Relaxed structures from a DFT study of Ce on Zr's site in ZrO2 (P42/nmc)

They can include metastable forms and reference structures, such as a clean host or a free molecule. Learned potentials proposed many of the starting structures, and made any amorphous part.

A periodic cell (CeO40Zr19), relaxed in HSE06:
60
Lattice="3.6008 7.2017 -5.2272 3.6008 7.2017 5.2272 7.2017 -3.6008 -5.2272" pbc="T T T"
O 9.889 2.643 -8.124
O 8.118 4.533 -7.567
Zr 6.303 4.511 -6.518
Zr 9.876 4.498 -6.526
O 6.324 2.693 -5.514
O 9.883 2.709 -5.514
O 6.326 6.316 -5.499
O 9.876 6.3 -5.516
O 13.537 9.883 -5.504
O 8.113 0.903 -4.952
O 8.087 4.5 -4.95
O 8.105 8.112 -4.976
O 4.579 4.505 -4.941
O 11.638 8.116 -4.949
Zr 8.091 -0.909 -3.946
Zr 4.493 2.713 -3.901
Zr 8.103 2.704 -3.922
Zr 4.485 6.305 -3.939
Zr 8.115 6.31 -3.945
Zr 11.706 6.32 -3.905
Zr 8.126 9.902 -3.937
Zr 11.705 9.901 -3.922
O 6.298 -0.834 -2.902
O 2.694 2.696 -2.87
O 6.305 2.695 -2.894
O 9.902 2.703 -2.896
O 9.906 6.234 -2.903
O 6.302 6.273 -2.895
O 6.306 9.93 -2.895
O 9.921 9.962 -2.896
O 4.408 8.103 -2.421
O 8.199 8.101 -2.422
O 4.493 0.923 -2.345
O 8.108 0.917 -2.334
O 4.502 4.474 -2.329
O 8.101 4.48 -2.33
O 11.692 8.072 -2.342
O 8.107 11.73 -2.329
Zr 2.698 0.9 -1.313
Zr 6.296 0.899 -1.322
Zr 2.705 4.495 -1.294
Zr 6.308 4.474 -1.331
Zr 9.914 4.502 -1.321
Ce 6.304 8.099 -1.309
Zr 9.933 8.104 -1.297
Zr 6.302 11.732 -1.332
O 2.676 2.688 -0.272
O 6.274 2.719 -0.277
O 9.932 6.303 -0.289
O 6.3 6.202 -0.197
O 6.307 10.001 -0.198
O 0.898 0.892 0.25
O 4.425 4.497 0.285
O 8.171 4.484 0.28
O 4.479 8.105 0.274
O 8.128 8.099 0.277
Zr 4.512 6.289 1.328
Zr 8.099 6.28 1.32
O 6.312 6.306 2.357
O 4.511 8.078 2.88

A periodic cell (CeO40Zr19, charge -1, net moment 1 μB), relaxed in HSE06:
60
Lattice="3.6008 7.2017 -5.2272 3.6008 7.2017 5.2272 7.2017 -3.6008 -5.2272" pbc="T T T"
O 9.877 2.577 -8.135
O 8.145 4.553 -7.564
Zr 6.322 4.52 -6.508
Zr 9.888 4.509 -6.509
O 6.351 2.695 -5.531
O 9.86 2.713 -5.529
O 6.354 6.33 -5.501
O 9.852 6.318 -5.531
O 13.554 9.865 -5.507
O 8.098 8.132 -5.001
O 8.122 0.901 -4.938
O 4.645 4.513 -4.926
O 8.086 4.506 -4.938
O 11.575 8.131 -4.937
Zr 8.092 -0.922 -3.951
Zr 8.123 6.334 -3.953
Zr 4.478 2.721 -3.896
Zr 8.106 2.705 -3.921
Zr 4.48 6.308 -3.935
Zr 11.711 6.327 -3.903
Zr 8.128 9.903 -3.936
Zr 11.705 9.905 -3.923
O 6.301 -0.768 -2.916
O 6.302 2.691 -2.907
O 9.909 2.72 -2.907
O 6.308 6.222 -2.924
O 9.914 6.169 -2.916
O 6.307 9.983 -2.912
O 9.931 10.033 -2.908
O 2.683 2.697 -2.843
O 4.325 8.098 -2.485
O 8.291 8.101 -2.495
O 4.485 0.949 -2.349
O 8.112 0.952 -2.315
O 4.492 4.46 -2.313
O 8.101 4.453 -2.316
O 11.667 8.059 -2.336
O 8.119 11.755 -2.312
Zr 2.708 0.906 -1.31
Zr 6.292 0.92 -1.332
Zr 2.688 4.492 -1.282
Zr 6.303 4.486 -1.34
Zr 9.922 4.488 -1.334
Ce 6.302 8.101 -1.307
Zr 9.922 8.1 -1.284
Zr 6.308 11.722 -1.335
O 2.657 2.682 -0.269
O 6.262 2.744 -0.28
O 9.952 6.293 -0.301
O 6.3 6.122 -0.132
O 6.309 10.092 -0.121
O 0.907 0.882 0.232
O 4.369 4.498 0.302
O 8.233 4.479 0.289
O 4.425 8.112 0.307
O 8.181 8.104 0.297
Zr 4.534 6.289 1.334
Zr 8.104 6.28 1.319
O 6.329 6.311 2.378
O 4.529 8.06 2.884

A periodic cell (CeO40Zr19, charge +1, net moment 1 μB), relaxed in HSE06:
60
Lattice="3.6008 7.2017 -5.2272 3.6008 7.2017 5.2272 7.2017 -3.6008 -5.2272" pbc="T T T"
O 9.881 2.632 -8.116
O 8.133 4.514 -7.601
Zr 6.328 4.471 -6.598
Zr 9.88 4.517 -6.516
O 6.312 2.701 -5.509
O 9.942 2.731 -5.507
O 6.199 6.219 -5.469
O 9.872 6.302 -5.489
O 13.549 9.885 -5.501
O 8.121 0.925 -4.978
O 8.103 4.504 -4.988
O 8.021 8.064 -4.973
O 11.653 8.098 -4.985
O 4.561 4.484 -4.946
Zr 8.086 -0.873 -3.95
Zr 8.103 9.889 -3.957
Zr 8.091 2.723 -3.948
Zr 8.098 6.283 -3.922
Zr 11.688 6.346 -3.872
Zr 4.464 6.397 -3.89
Zr 11.707 9.877 -3.94
Zr 4.502 2.612 -3.815
O 6.294 -0.844 -2.887
O 6.326 2.697 -2.878
O 9.883 2.7 -2.906
O 9.904 6.236 -2.883
O 6.286 6.3 -2.866
O 6.294 9.934 -2.884
O 9.92 9.96 -2.905
O 2.673 2.645 -2.84
O 8.086 0.904 -2.375
O 8.088 4.504 -2.354
O 4.413 8.092 -2.424
O 8.206 8.108 -2.418
O 11.694 8.071 -2.358
O 8.11 11.75 -2.365
O 4.494 0.941 -2.333
O 4.499 4.449 -2.339
Zr 6.275 11.79 -1.423
Zr 2.674 0.883 -1.29
Zr 6.298 0.88 -1.314
Zr 2.719 4.502 -1.288
Zr 6.289 4.466 -1.317
Zr 9.896 4.508 -1.325
Ce 6.337 8.127 -1.295
Zr 9.94 8.109 -1.29
O 2.682 2.695 -0.263
O 6.242 2.686 -0.271
O 9.933 6.302 -0.278
O 6.295 6.212 -0.193
O 6.522 10.142 -0.167
O 0.906 0.921 0.252
O 4.444 4.497 0.273
O 8.146 4.464 0.252
O 8.134 8.07 0.288
O 4.554 8.167 0.272
Zr 8.109 6.248 1.308
Zr 4.529 6.304 1.316
O 6.335 6.311 2.367
O 4.492 8.042 2.886

A periodic cell (CeO40Zr19, charge +2), relaxed in DD-RSH-CAM:
60
Lattice="3.6008 7.2017 -5.2272 3.6008 7.2017 5.2272 7.2017 -3.6008 -5.2272" pbc="T T T"
O 9.843 2.68 -8.141
O 8.044 4.48 -7.626
Zr 9.789 4.45 -6.638
Zr 6.254 4.463 -6.536
O 6.324 2.669 -5.511
O 10.208 2.767 -5.533
O 6.31 6.223 -5.452
O 10.171 6.169 -5.522
O 13.503 9.919 -5.509
O 8.242 0.918 -4.984
O 8.166 4.435 -5.005
O 4.46 4.462 -4.984
O 8.166 7.946 -5.021
O 11.653 8.228 -5.017
Zr 8.093 -0.934 -3.958
Zr 8.115 9.74 -3.98
Zr 11.662 9.997 -3.951
Zr 4.467 2.71 -3.892
Zr 8.065 2.663 -3.896
Zr 8.101 6.169 -3.896
Zr 4.452 6.28 -3.941
Zr 11.703 6.584 -3.862
O 6.251 -0.907 -2.909
O 9.856 2.638 -2.869
O 6.28 2.671 -2.904
O 9.892 6.241 -2.862
O 6.308 6.264 -2.897
O 6.312 9.864 -2.933
O 9.885 9.929 -2.921
O 2.715 2.788 -2.838
O 8.082 0.838 -2.38
O 4.491 0.869 -2.364
O 4.507 4.523 -2.374
O 8.061 4.474 -2.363
O 4.41 8.081 -2.384
O 8.195 8.082 -2.439
O 11.681 8.094 -2.365
O 8.061 11.679 -2.353
Ce 6.329 8.091 -1.367
Zr 6.332 0.814 -1.327
Zr 2.738 4.443 -1.289
Zr 6.241 4.46 -1.315
Zr 9.796 4.535 -1.269
Zr 9.921 8.099 -1.309
Zr 6.242 11.736 -1.303
Zr 2.803 0.794 -1.238
O 2.722 2.592 -0.28
O 6.265 2.673 -0.313
O 9.974 6.33 -0.272
O 6.134 6.226 -0.171
O 6.114 9.937 -0.198
O 0.899 0.861 0.215
O 4.438 4.327 0.213
O 8.124 4.562 0.217
O 8.087 8.1 0.259
Zr 4.464 5.972 1.361
Zr 8.036 6.339 1.353
O 4.562 8.078 1.473
O 6.284 6.243 2.424
O 4.523 8.081 2.895

A periodic cell (CeO40Zr19), relaxed in DD-RSH-CAM:
60
Lattice="3.6008 7.2017 -5.2272 3.6008 7.2017 5.2272 7.2017 -3.6008 -5.2272" pbc="T T T"
O 9.889 2.642 -8.138
O 8.116 4.534 -7.554
Zr 6.302 4.511 -6.518
Zr 9.873 4.498 -6.525
O 6.325 2.693 -5.528
O 9.882 2.708 -5.528
O 6.326 6.316 -5.513
O 9.875 6.299 -5.53
O 13.538 9.885 -5.517
O 8.104 8.112 -4.962
O 8.114 0.903 -4.938
O 4.58 4.506 -4.926
O 8.086 4.5 -4.937
O 11.637 8.115 -4.935
Zr 8.09 -0.908 -3.946
Zr 4.494 2.714 -3.9
Zr 8.103 2.705 -3.922
Zr 4.484 6.306 -3.939
Zr 8.116 6.309 -3.945
Zr 11.706 6.32 -3.904
Zr 8.126 9.902 -3.936
Zr 11.705 9.901 -3.922
O 6.296 -0.833 -2.917
O 2.695 2.695 -2.884
O 6.305 2.694 -2.907
O 9.902 2.704 -2.909
O 9.907 6.233 -2.918
O 6.302 6.278 -2.907
O 6.305 9.925 -2.907
O 9.921 9.963 -2.911
O 4.408 8.103 -2.403
O 8.199 8.101 -2.405
O 4.494 0.924 -2.331
O 8.108 0.917 -2.32
O 4.502 4.473 -2.316
O 8.102 4.479 -2.316
O 11.693 8.071 -2.328
O 8.106 11.73 -2.316
Zr 2.698 0.9 -1.314
Zr 6.296 0.898 -1.322
Zr 2.706 4.494 -1.294
Zr 6.309 4.472 -1.331
Zr 9.914 4.502 -1.321
Ce 6.304 8.098 -1.309
Zr 9.936 8.104 -1.297
Zr 6.302 11.735 -1.332
O 2.675 2.688 -0.286
O 6.273 2.717 -0.291
O 9.933 6.303 -0.302
O 6.3 6.202 -0.215
O 6.307 10.001 -0.216
O 0.898 0.893 0.264
O 4.424 4.497 0.299
O 8.172 4.484 0.295
O 4.484 8.104 0.286
O 8.123 8.1 0.29
Zr 4.512 6.288 1.329
Zr 8.098 6.279 1.32
O 6.311 6.306 2.343
O 4.511 8.077 2.893

A periodic cell (CeO40Zr19, charge -1, net moment 1 μB), relaxed in DD-RSH-CAM:
60
Lattice="3.6008 7.2017 -5.2272 3.6008 7.2017 5.2272 7.2017 -3.6008 -5.2272" pbc="T T T"
O 9.875 2.555 -8.152
O 8.153 4.56 -7.551
Zr 6.324 4.521 -6.503
Zr 9.888 4.512 -6.501
O 6.363 2.695 -5.542
O 9.847 2.715 -5.545
O 6.365 6.331 -5.514
O 9.848 6.321 -5.544
O 13.562 9.857 -5.52
O 8.098 8.134 -4.986
O 8.118 0.9 -4.923
O 4.663 4.511 -4.907
O 8.089 4.509 -4.924
O 11.563 8.13 -4.922
Zr 8.091 -0.929 -3.957
Zr 8.118 6.338 -3.956
Zr 4.471 2.718 -3.894
Zr 8.107 2.706 -3.922
Zr 4.48 6.307 -3.938
Zr 11.708 6.329 -3.903
Zr 8.132 9.904 -3.936
Zr 11.704 9.903 -3.925
O 6.303 -0.748 -2.933
O 2.677 2.694 -2.858
O 6.301 2.693 -2.921
O 9.909 2.719 -2.92
O 6.302 6.231 -2.926
O 9.909 6.153 -2.936
O 6.307 9.98 -2.929
O 9.937 10.054 -2.923
O 4.311 8.093 -2.478
O 8.301 8.111 -2.479
O 4.484 0.958 -2.331
O 8.116 0.961 -2.302
O 4.488 4.447 -2.299
O 8.098 4.448 -2.301
O 11.658 8.049 -2.322
O 8.122 11.766 -2.3
Zr 2.707 0.905 -1.309
Zr 6.292 0.923 -1.338
Zr 2.683 4.49 -1.278
Zr 6.3 4.485 -1.346
Zr 9.922 4.483 -1.335
Ce 6.309 8.108 -1.306
Zr 9.923 8.1 -1.271
Zr 6.312 11.725 -1.346
O 2.648 2.68 -0.285
O 6.253 2.751 -0.293
O 9.962 6.289 -0.318
O 6.298 6.108 -0.136
O 6.314 10.102 -0.139
O 0.911 0.877 0.24
O 4.346 4.497 0.319
O 8.249 4.476 0.307
O 4.431 8.107 0.312
O 8.18 8.102 0.313
Zr 4.537 6.288 1.337
Zr 8.108 6.28 1.321
O 6.334 6.316 2.369
O 4.528 8.054 2.895

A periodic cell (CeO40Zr19, charge +1, net moment 1 μB), relaxed in DD-RSH-CAM:
60
Lattice="3.6008 7.2017 -5.2272 3.6008 7.2017 5.2272 7.2017 -3.6008 -5.2272" pbc="T T T"
O 9.881 2.635 -8.127
O 8.139 4.521 -7.605
Zr 6.342 4.511 -6.579
Zr 9.869 4.523 -6.535
O 6.405 2.69 -5.561
O 9.935 2.752 -5.522
O 6.285 6.303 -5.496
O 9.884 6.306 -5.512
O 13.662 9.829 -5.504
O 8.13 0.915 -4.984
O 8.093 4.522 -4.986
O 8.071 8.092 -4.958
O 11.668 8.1 -5.006
O 4.77 4.476 -4.807
Zr 8.05 2.735 -3.966
Zr 8.072 -0.847 -3.946
Zr 8.078 6.3 -3.943
Zr 11.639 6.347 -3.885
Zr 4.454 6.454 -3.902
Zr 8.104 9.89 -3.95
Zr 11.695 9.855 -3.916
Zr 4.422 2.588 -3.803
O 6.271 -0.847 -2.911
O 2.616 2.645 -2.859
O 6.296 2.695 -2.915
O 9.851 2.675 -2.913
O 9.891 6.21 -2.901
O 6.278 6.296 -2.893
O 6.285 9.948 -2.887
O 9.912 9.991 -2.931
O 8.041 0.883 -2.394
O 8.074 4.486 -2.357
O 4.409 8.086 -2.411
O 8.207 8.115 -2.404
O 11.674 8.089 -2.377
O 4.466 0.969 -2.312
O 4.474 4.413 -2.273
O 8.103 11.769 -2.255
Zr 6.217 11.756 -1.441
Zr 2.66 0.904 -1.287
Zr 6.263 0.891 -1.327
Zr 2.702 4.519 -1.264
Zr 6.279 4.451 -1.332
Zr 9.88 4.48 -1.33
Ce 6.338 8.121 -1.284
Zr 9.939 8.107 -1.288
O 2.69 2.703 -0.271
O 6.249 2.695 -0.289
O 9.926 6.294 -0.301
O 6.322 6.181 -0.214
O 6.584 10.144 -0.198
O 8.209 4.421 0.248
O 0.911 0.947 0.258
O 4.42 4.509 0.339
O 8.131 8.062 0.306
O 4.577 8.167 0.295
Zr 8.099 6.207 1.283
Zr 4.512 6.315 1.351
O 6.334 6.287 2.344
O 4.475 7.995 2.901
